Relaxed structures: MgO

Films of MgO with (11-20) faces were cut to different thicknesses. Each has the bulk's composition, and bare surfaces. The in-plane lattice was held at the bulk's, and all atoms relaxed.

MgO (P63mc), relaxed in r2SCAN+D4:
{"group": "P6_3mc", "cell": {"a": 3.284, "c": 5.008}, "sites": [["Mg", "2b", "1/3", "2/3", 0.9957], ["O", "2b", "1/3", "2/3", 0.5997]]}

The (11-20) surface of MgO (P63mc), 5.0 Å film, relaxed in r2SCAN:
12
Lattice="5.0326 0 0 0 5.6965 0 0 0 16.3149" pbc="T T F"
O 1.976 0.947 6.543
O 4.492 4.75 6.543
Mg 0.078 0.848 6.63
Mg 2.594 4.849 6.63
Mg 2.524 1.909 8.157
O 4.509 1.896 8.157
Mg 0.008 3.787 8.157
O 1.992 3.8 8.157
Mg 0.078 0.848 9.685
Mg 2.594 4.849 9.685
O 1.976 0.947 9.772
O 4.492 4.75 9.772

The (11-20) surface of MgO (P63mc), 5.0 Å film, relaxed in PBE:
12
Lattice="5.1205 0 0 0 5.7415 0 0 0 16.3149" pbc="T T F"
O 2 0.954 6.531
O 4.56 4.787 6.531
Mg 0.092 0.843 6.631
Mg 2.652 4.899 6.631
Mg 2.574 1.925 8.157
O 4.578 1.911 8.157
Mg 0.013 3.816 8.157
O 2.018 3.83 8.157
Mg 0.092 0.843 9.684
Mg 2.652 4.899 9.684
O 2 0.954 9.784
O 4.56 4.787 9.784

The (11-20) surface of MgO (P63mc), 5.0 Å film, relaxed in r2SCAN+D4:
12
Lattice="5.016 0 0 0 5.6852 0 0 0 16.3149" pbc="T T F"
O 1.973 0.948 6.54
O 4.481 4.737 6.54
Mg 0.075 0.849 6.626
Mg 2.583 4.836 6.626
Mg 2.514 1.905 8.157
O 4.496 1.891 8.157
Mg 0.006 3.78 8.157
O 1.988 3.794 8.157
Mg 0.075 0.849 9.689
Mg 2.583 4.836 9.689
O 1.973 0.948 9.775
O 4.481 4.737 9.775

The (11-20) surface of MgO (P63mc), 6.6 Å film, relaxed in r2SCAN:
16
Lattice="5.0326 0 0 0 5.6965 0 0 0 17.9723" pbc="T T F"
O 1.976 0.943 6.548
O 4.492 4.754 6.548
Mg 0.082 0.845 6.655
Mg 2.599 4.852 6.655
Mg 2.531 1.91 8.131
Mg 0.015 3.786 8.131
O 4.516 1.893 8.169
O 1.999 3.803 8.169
Mg 0.015 0.938 9.841
O 1.999 0.955 9.803
O 4.516 4.742 9.803
Mg 2.531 4.758 9.841
Mg 2.599 2.004 11.317
Mg 0.082 3.693 11.317
O 4.492 1.905 11.424
O 1.976 3.791 11.424

The (11-20) surface of MgO (P63mc), 6.6 Å film, relaxed in PBE:
16
Lattice="5.1205 0 0 0 5.7415 0 0 0 17.9723" pbc="T T F"
O 2 0.949 6.531
O 4.56 4.792 6.531
Mg 0.097 0.839 6.652
Mg 2.658 4.902 6.652
Mg 2.582 1.927 8.12
Mg 0.022 3.815 8.12
O 4.585 1.908 8.161
O 2.025 3.833 8.161
O 2.025 0.962 9.811
O 4.585 4.779 9.811
Mg 0.022 0.944 9.852
Mg 2.582 4.797 9.852
Mg 2.658 2.032 11.32
Mg 0.097 3.71 11.32
O 4.56 1.921 11.441
O 2 3.82 11.441

The (11-20) surface of MgO (P63mc), 6.6 Å film, relaxed in r2SCAN+D4:
16
Lattice="5.016 0 0 0 5.6852 0 0 0 17.9723" pbc="T T F"
O 1.972 0.944 6.546
O 4.48 4.741 6.546
Mg 0.079 0.846 6.652
Mg 2.587 4.839 6.652
Mg 2.521 1.906 8.132
Mg 0.013 3.779 8.132
O 4.503 1.889 8.17
O 1.995 3.797 8.17
Mg 0.013 0.937 9.84
O 1.995 0.954 9.802
Mg 2.521 4.748 9.84
O 4.503 4.731 9.802
Mg 2.587 1.997 11.32
Mg 0.079 3.688 11.32
O 4.48 1.899 11.426
O 1.972 3.787 11.426

The (11-20) surface of MgO (P63mc), 8.3 Å film, relaxed in r2SCAN:
20
Lattice="5.0326 0 0 0 5.6965 0 0 0 19.6297" pbc="T T F"
O 1.978 0.942 6.557
O 4.494 4.755 6.557
Mg 0.084 0.847 6.655
Mg 2.6 4.85 6.655
Mg 2.532 1.907 8.147
Mg 0.016 3.79 8.147
O 4.516 1.898 8.168
O 2 3.798 8.168
Mg 0.018 0.945 9.815
O 2.009 0.96 9.815
O 4.525 4.737 9.815
Mg 2.534 4.751 9.815
Mg 2.532 1.907 11.483
O 4.516 1.898 11.462
Mg 0.016 3.79 11.483
O 2 3.798 11.462
Mg 0.084 0.847 12.974
Mg 2.6 4.85 12.974
O 1.978 0.942 13.073
O 4.494 4.755 13.073

The (11-20) surface of MgO (P63mc), 8.3 Å film, relaxed in PBE:
20
Lattice="5.1205 0 0 0 5.7415 0 0 0 19.6297" pbc="T T F"
O 2.002 0.948 6.533
O 4.563 4.793 6.533
Mg 0.099 0.842 6.645
Mg 2.659 4.9 6.645
Mg 2.583 1.923 8.131
Mg 0.023 3.819 8.131
O 4.586 1.913 8.154
O 2.026 3.828 8.154
Mg 0.024 0.952 9.815
O 2.036 0.968 9.815
Mg 2.584 4.79 9.815
O 4.596 4.773 9.815
Mg 2.583 1.923 11.499
O 4.586 1.913 11.476
Mg 0.023 3.819 11.499
O 2.026 3.828 11.476
Mg 0.099 0.842 12.984
Mg 2.659 4.9 12.984
O 2.002 0.948 13.097
O 4.563 4.793 13.097

The (11-20) surface of MgO (P63mc), 8.3 Å film, relaxed in r2SCAN+D4:
20
Lattice="5.016 0 0 0 5.6852 0 0 0 19.6297" pbc="T T F"
O 1.974 0.943 6.556
O 4.482 4.742 6.556
Mg 0.08 0.848 6.654
Mg 2.588 4.837 6.654
Mg 2.522 1.903 8.149
Mg 0.014 3.783 8.149
O 4.503 1.894 8.17
O 1.995 3.792 8.17
Mg 0.016 0.943 9.815
O 2.004 0.958 9.815
Mg 2.524 4.742 9.815
O 4.512 4.727 9.815
Mg 2.522 1.903 11.481
O 4.503 1.894 11.46
Mg 0.014 3.783 11.481
O 1.995 3.792 11.46
Mg 0.08 0.848 12.976
Mg 2.588 4.837 12.976
O 1.974 0.943 13.074
O 4.482 4.742 13.074

The (11-20) surface of MgO (P63mc), 9.9 Å film, relaxed in r2SCAN:
24
Lattice="5.0326 0 0 0 5.6965 0 0 0 21.2871" pbc="T T F"
O 1.978 0.942 6.562
O 4.495 4.755 6.562
Mg 0.085 0.846 6.664
Mg 2.601 4.85 6.664
Mg 2.534 1.907 8.15
Mg 0.018 3.79 8.15
O 4.517 1.898 8.177
O 2.001 3.798 8.177
Mg 0.019 0.946 9.83
O 2.008 0.955 9.815
O 4.524 4.741 9.815
Mg 2.535 4.75 9.83
Mg 2.535 1.902 11.457
O 4.524 1.893 11.472
Mg 0.019 3.795 11.457
O 2.008 3.803 11.472
Mg 0.018 0.941 13.137
O 2.001 0.95 13.11
O 4.517 4.746 13.11
Mg 2.534 4.755 13.137
Mg 2.601 2.002 14.623
Mg 0.085 3.695 14.623
O 4.495 1.906 14.725
O 1.978 3.79 14.725

The (11-20) surface of MgO (P63mc), 9.9 Å film, relaxed in PBE:
24
Lattice="5.1205 0 0 0 5.7415 0 0 0 21.2871" pbc="T T F"
O 2.003 0.948 6.532
O 4.563 4.793 6.532
Mg 0.1 0.841 6.648
Mg 2.66 4.9 6.648
Mg 2.585 1.923 8.127
Mg 0.025 3.819 8.127
O 4.587 1.913 8.156
O 2.027 3.828 8.156
Mg 0.026 0.953 9.824
O 2.035 0.963 9.809
Mg 2.586 4.788 9.824
O 4.595 4.778 9.809
Mg 2.586 1.917 11.463
O 4.595 1.908 11.478
Mg 0.026 3.824 11.463
O 2.035 3.834 11.478
O 2.027 0.957 13.131
O 4.587 4.784 13.131
Mg 0.025 0.948 13.16
Mg 2.585 4.794 13.16
Mg 2.66 2.029 14.64
Mg 0.1 3.712 14.64
O 4.563 1.922 14.755
O 2.003 3.819 14.755

The (11-20) surface of MgO (P63mc), 9.9 Å film, relaxed in r2SCAN+D4:
24
Lattice="5.016 0 0 0 5.6852 0 0 0 21.2871" pbc="T T F"
O 1.975 0.943 6.563
O 4.483 4.742 6.563
Mg 0.081 0.848 6.664
Mg 2.589 4.838 6.664
Mg 2.524 1.903 8.153
O 4.504 1.894 8.181
Mg 0.016 3.783 8.153
O 1.996 3.792 8.181
Mg 0.017 0.945 9.831
O 2.003 0.954 9.816
Mg 2.525 4.741 9.831
O 4.511 4.732 9.816
Mg 2.525 1.898 11.456
O 4.511 1.889 11.471
Mg 0.017 3.787 11.456
O 2.003 3.796 11.471
Mg 0.016 0.94 13.134
O 1.996 0.949 13.106
Mg 2.524 4.745 13.134
O 4.504 4.736 13.106
Mg 2.589 1.995 14.623
Mg 0.081 3.69 14.623
O 4.483 1.9 14.725
O 1.975 3.785 14.725
